Mn3GeC2 (P63/mmc)

The starting structure is that of Ti3C2Ge (P63/mmc), with Ti replaced by Mn.

Method
VASP relaxed the atoms and the lattice in PBE, with PBE PAW potentials (C, Mn_pv, Ge_d), a 520 eV cutoff, Gaussian smearing of 0.1 eV and 10×10×1 k-points along the computed cell's own vectors. The spins are collinear and spin–orbit coupling is left out, so no moment has an orbital part. An atom's moment is the part within a sphere round it, so the atoms' moments needn't add up to the cell's. In a test, such moments on V to Ni lay typically 0.2 to 0.4 μB from measured ordered moments. In a test, a search of spin orders like the one below ended with antiparallel spins for three in four known antiferromagnets, and with parallel ones for seven in eight ferromagnets.

Computing times, on virtual CPUs of a shared Intel Xeon server
Method | k-points | Work | Runs | Total CPU time
PBE (VASP) | 10×10×1 | 1 cell of 24 atoms, relaxed | 9 | 4.2 h
A total includes any relaxation, mostly from another method's geometry, and further runs for band edges, spin states, other properties or references, whose cells and meshes can differ.

The PBE formation energy is against the pure elements, each relaxed by the same method, and has no fitted corrections. In a test on known compounds, such values lay typically 0.05 eV per atom from measured enthalpies, and over 0.18 in one case of ten.

Results
Property | Method and value
Net spin moment of the 24-atom cell | PBE gives 0.00 μB
Formation energy | PBE gives 0.028 eV/atom
Volume | PBE gives 10.26 Å³ per atom

In PBE the state given has antiparallel spins that cancel, and no gap or one of under 0.1 eV. Its spins started with sizes of 4 μB on Mn. The cell was doubled to hold this order. The crystal was first relaxed from a start with parallel spins, and two other patterns of signs were then tried at that geometry. The lower lay 13 meV per atom of Mn below the first state, so it was relaxed in its turn and is the one given. The first had parallel spins, with a net moment of 20.94 μB for this cell. An order that wasn't tried may lie lower. The relaxation kept the symmetry of the atoms and their starting spins. Any distortions of under 0.02 Å were then averaged out.

As the formation energy is positive, the crystal is unstable against its elements in this method.

Structure
The crystal is hexagonal (P63/mmc). Its 24-atom cell in POSCAR format:
Mn3GeC2
1.0
2.9284 0 0
-1.4642 2.5361 0
0 0 33.1498
C Mn Ge
8 12 4
Direct
0.6667 0.3333 0.2134
0.3333 0.6667 0.2866
0.3333 0.6667 0.4634
0.6667 0.3333 0.0366
0.6667 0.3333 0.7134
0.3333 0.6667 0.7866
0.3333 0.6667 0.9634
0.6667 0.3333 0.5366
0.6667 0.3333 0.4352
0.3333 0.6667 0.0648
0.3333 0.6667 0.1852
0.6667 0.3333 0.3148
0 0 0
0 0 0.25
0.6667 0.3333 0.9352
0.3333 0.6667 0.5648
0.3333 0.6667 0.6852
0.6667 0.3333 0.8148
0 0 0.5
0 0 0.75
0 0 0.375
0 0 0.125
0 0 0.875
0 0 0.625

Spin moments in μB, in the same order of atoms:
PBE: −0.12 −0.12 −0.12 0.12 0.12 0.12 0.12 −0.12 1.71 −1.65 1.65 1.71 −2.14 2.14 −1.71 1.65 −1.65 −1.71 2.14 −2.14 −0.06 0.00 0.06 0.00